Relaxed structures: Ga3Al5As8

One point defect at a time was put into Ga3Al5As8: Ga-on-Al antisite (site 2 of 4); Ga vacancy (site 2 of 2); As vacancy (site 5 of 6). The perfect cell has 64 atoms. Its lattice was held, and the atoms relaxed.

A neutral Ga-on-Al antisite (site 2 of 4) in Ga3Al5As8 (Pmm2), 64-atom cell, relaxed in r2SCAN:
64
Lattice="-8.0281 8.0247 0 8.0281 8.0247 0 0 8.0247 -11.3444" pbc="T T T"
As -2.007 10.03 -9.925
As 2.007 10.03 -9.925
As -6.021 14.045 -9.926
As -2.007 14.045 -9.926
As 2.007 14.045 -9.926
As 6.021 14.045 -9.926
As -2.007 18.053 -9.925
As 2.007 18.053 -9.925
Al -2.007 8.025 -8.506
Al 2.007 8.025 -8.506
Ga -2.007 12.039 -8.513
Ga 2.007 12.039 -8.513
Al -2.008 16.048 -8.505
Al 2.008 16.048 -8.505
Ga -2.007 20.062 -8.514
Ga 2.007 20.062 -8.514
As 0 8.026 -7.091
As -4.014 12.037 -7.09
As 0 12.035 -7.091
As 4.014 12.037 -7.09
As -4.015 16.05 -7.091
As 4.015 16.05 -7.091
As 0 16.051 -7.091
As 0 20.061 -7.09
Al 0 6.019 -5.673
Al -4.014 10.031 -5.673
Al 0 10.03 -5.669
Al 4.014 10.031 -5.673
Al -4.013 14.044 -5.674
Ga 0 14.041 -5.674
Al 4.013 14.044 -5.674
Al 0 18.054 -5.671
As -2.008 6.018 -4.254
As 2.008 6.018 -4.254
As -6.021 10.032 -4.253
As -2.008 10.031 -4.253
As 2.008 10.031 -4.253
As 6.021 10.032 -4.253
As -2.009 14.043 -4.252
As 2.009 14.043 -4.252
Al -2.007 4.013 -2.835
Al 2.007 4.013 -2.835
Al -6.023 8.026 -2.834
Al -2.007 8.024 -2.833
Al 2.007 8.024 -2.833
Al 6.023 8.026 -2.834
Al -2.005 12.037 -2.835
Al 2.005 12.037 -2.835
As 0 4.013 -1.422
As -4.015 8.024 -1.419
As 0 8.025 -1.419
As 4.015 8.024 -1.419
As -4.013 12.037 -1.422
As 0 12.037 -1.421
As 4.013 12.037 -1.422
As 0 16.05 -1.419
Ga 0 2.01 0.001
Ga -4.015 6.015 0
Ga 0 6.015 0.001
Ga 4.015 6.015 0
Ga -4.014 10.034 0.001
Ga 0 10.034 0.001
Ga 4.014 10.034 0.001
Ga 0 14.04 0

A neutral Ga-on-Al antisite (site 2 of 4) in Ga3Al5As8 (Pmm2), 64-atom cell, relaxed in PBEsol:
64
Lattice="-8.0222 8.0187 0 8.0222 8.0187 0 0 8.0187 -11.331" pbc="T T T"
Ga 0 10.027 -11.329
Ga -4.011 14.03 -11.329
Ga 0 14.03 -11.329
Ga 4.011 14.03 -11.329
Ga -4.011 18.045 -11.329
Ga 0 18.045 -11.329
Ga 4.011 18.045 -11.329
Ga 0 22.049 -11.33
As -2.005 10.024 -9.916
As 2.005 10.024 -9.916
As -6.017 14.033 -9.916
As -2.006 14.033 -9.916
As 2.006 14.033 -9.916
As 6.017 14.033 -9.916
As -2.005 18.041 -9.916
As 2.005 18.041 -9.916
Al -2.005 8.019 -8.499
Al 2.005 8.019 -8.499
Ga -2.006 12.03 -8.505
Ga 2.006 12.03 -8.505
Al -2.006 16.036 -8.498
Al 2.006 16.036 -8.498
Ga -2.005 20.047 -8.506
Ga 2.005 20.047 -8.506
As 0 8.019 -7.084
As -4.011 12.028 -7.086
As 0 12.027 -7.086
As 4.011 12.028 -7.086
As -4.012 16.038 -7.084
As 0 16.037 -7.083
As 4.012 16.038 -7.084
As 0 20.045 -7.086
Al 0 6.013 -5.667
Al -4.011 10.024 -5.667
Al 0 10.023 -5.664
Al 4.011 10.024 -5.667
Al -4.01 14.032 -5.668
Ga 0 14.029 -5.668
Al 4.01 14.032 -5.668
Al 0 18.041 -5.666
As -2.006 6.014 -4.248
As 2.006 6.014 -4.248
As -6.016 10.024 -4.248
As -2.006 10.023 -4.247
As 2.006 10.023 -4.247
As 6.016 10.024 -4.248
As -2.005 14.032 -4.248
As 2.005 14.032 -4.248
Al -2.006 4.01 -2.828
Al 2.006 4.01 -2.828
Al -6.018 8.019 -2.828
Al -2.006 8.018 -2.827
Al 2.006 8.018 -2.827
Al 6.018 8.019 -2.828
Al -2.004 12.028 -2.829
Al 2.004 12.028 -2.829
As 0 4.01 -1.416
As -4.012 8.018 -1.414
As 0 8.019 -1.414
As 4.012 8.018 -1.414
As -4.01 12.029 -1.416
As 0 12.028 -1.416
As 4.01 12.029 -1.416
As 0 16.038 -1.414

A neutral Ga vacancy (site 2 of 2) in Ga3Al5As8 (Pmm2), 64-atom cell, relaxed in r2SCAN:
{"group": "Fmm2", "cell": {"a": 16.049, "b": 16.056, "c": 22.689}, "sites": [["Al", "4a", 0, 0, 0.2497], ["Al", "4a", 0, 0, 0.7504], ["Al", "8b", 0.25, 0.25, 0], ["Al", "8b", 0.25, 0.25, 0.25], ["Al", "8c", 0, 0.2499, 0.75], ["Al", "8d", 0.2471, 0, 0], ["Al", "8d", 0.2498, 0, 0.25], ["Al", "16e", 0.1222, 0.1242, 0.1229], ["Al", "16e", 0.1255, 0.1252, 0.625], ["As", "8c", 0, 0.1178, 0.0578], ["As", "8c", 0, 0.1249, 0.3124], ["As", "8c", 0, 0.125, 0.8128], ["As", "8c", 0, 0.1254, 0.5626], ["As", "8d", 0.1184, 0, 0.9413], ["As", "8d", 0.1247, 0, 0.187], ["As", "8d", 0.1249, 0, 0.6876], ["As", "8d", 0.1259, 0, 0.4373], ["As", "16e", 0.1246, 0.2492, 0.1871], ["As", "16e", 0.1248, 0.2498, 0.9377], ["As", "16e", 0.2495, 0.1246, 0.8129], ["As", "16e", 0.2497, 0.125, 0.0625], ["Ga", "4a", 0, 0, 0.4998], ["Ga", "8c", 0, 0.2469, 0.0007], ["Ga", "16e", 0.1237, 0.1227, 0.8771], ["Ga", "16e", 0.1249, 0.1254, 0.3751]]}

A neutral Ga vacancy (site 2 of 2) in Ga3Al5As8 (Pmm2), 64-atom cell, relaxed in PBEsol:
{"group": "Fmm2", "cell": {"a": 16.037, "b": 16.044, "c": 22.662}, "sites": [["Al", "4a", 0, 0, 0.2496], ["Al", "4a", 0, 0, 0.7505], ["Al", "8b", 0.25, 0.25, 0.2502], ["Al", "8b", 0.25, 0.25, 0.4999], ["Al", "8c", 0, 0.2499, 0.7501], ["Al", "8d", 0.2452, 0, 0.9995], ["Al", "8d", 0.2497, 0, 0.25], ["Al", "16e", 0.1207, 0.1239, 0.1221], ["Al", "16e", 0.1256, 0.1253, 0.6249], ["As", "8c", 0, 0.1122, 0.0548], ["As", "8c", 0, 0.1249, 0.3127], ["As", "8c", 0, 0.125, 0.8131], ["As", "8c", 0, 0.126, 0.5623], ["As", "8d", 0.1121, 0, 0.9438], ["As", "8d", 0.1246, 0, 0.1867], ["As", "8d", 0.125, 0, 0.6875], ["As", "8d", 0.1264, 0, 0.4376], ["As", "16e", 0.1244, 0.2495, 0.9377], ["As", "16e", 0.1245, 0.2487, 0.1869], ["As", "16e", 0.249, 0.1244, 0.8134], ["As", "16e", 0.2492, 0.1248, 0.0624], ["Ga", "4a", 0, 0, 0.4998], ["Ga", "8c", 0, 0.2455, 0.0013], ["Ga", "16e", 0.1234, 0.1216, 0.8778], ["Ga", "16e", 0.125, 0.1254, 0.3752]]}

A neutral As vacancy (site 5 of 6) in Ga3Al5As8 (Pmm2), 64-atom cell, relaxed in r2SCAN:
{"group": "Fmm2", "cell": {"a": 16.049, "b": 16.056, "c": 22.689}, "sites": [["Al", "8c", 0, 0.116, 0.131], ["Al", "8c", 0, 0.1273, 0.6253], ["Al", "8d", 0.1242, 0, 0.5001], ["Al", "8d", 0.1252, 0, 0.0004], ["Al", "16e", 0.1238, 0.2484, 0.0007], ["Al", "16e", 0.2481, 0.1241, 0.3744], ["Al", "16e", 0.249, 0.1249, 0.6255], ["As", "4a", 0, 0, 0.4371], ["As", "4a", 0, 0, 0.6874], ["As", "4a", 0, 0, 0.9378], ["As", "8b", 0.25, 0.25, 0.1879], ["As", "8b", 0.25, 0.25, 0.4378], ["As", "8c", 0, 0.2461, 0.1888], ["As", "8c", 0, 0.25, 0.4371], ["As", "8d", 0.2485, 0, 0.6871], ["As", "8d", 0.2496, 0, 0.4379], ["As", "16e", 0.1233, 0.1226, 0.0652], ["As", "16e", 0.1236, 0.1211, 0.3099], ["As", "16e", 0.1246, 0.1259, 0.5624], ["As", "16e", 0.1255, 0.1252, 0.8129], ["Ga", "8c", 0, 0.1247, 0.3735], ["Ga", "8c", 0, 0.1249, 0.8749], ["Ga", "8d", 0.1149, 0, 0.2385], ["Ga", "8d", 0.1247, 0, 0.7507], ["Ga", "16e", 0.1253, 0.249, 0.2512]]}

A neutral As vacancy (site 5 of 6) in Ga3Al5As8 (Pmm2), 64-atom cell, relaxed in PBEsol:
{"group": "Fmm2", "cell": {"a": 16.037, "b": 16.044, "c": 22.662}, "sites": [["Al", "8c", 0, 0.1102, 0.1337], ["Al", "8c", 0, 0.1283, 0.6253], ["Al", "8d", 0.124, 0, 0.5001], ["Al", "8d", 0.1252, 0, 0.0007], ["Al", "16e", 0.1234, 0.2477, 0.0009], ["Al", "16e", 0.2478, 0.124, 0.3742], ["Al", "16e", 0.2493, 0.125, 0.6253], ["As", "4a", 0, 0, 0.4367], ["As", "4a", 0, 0, 0.6873], ["As", "4a", 0, 0, 0.9378], ["As", "8b", 0.25, 0.25, 0.188], ["As", "8b", 0.25, 0.25, 0.4379], ["As", "8c", 0, 0.2443, 0.1885], ["As", "8c", 0, 0.2499, 0.4367], ["As", "8d", 0.2485, 0, 0.6871], ["As", "8d", 0.2496, 0, 0.4379], ["As", "16e", 0.1221, 0.1222, 0.0659], ["As", "16e", 0.1233, 0.1205, 0.3092], ["As", "16e", 0.1246, 0.1261, 0.5623], ["As", "16e", 0.1254, 0.1254, 0.8128], ["Ga", "8c", 0, 0.1246, 0.3732], ["Ga", "8c", 0, 0.1247, 0.8749], ["Ga", "8d", 0.1141, 0, 0.2373], ["Ga", "8d", 0.1247, 0, 0.7508], ["Ga", "16e", 0.125, 0.2489, 0.251]]}
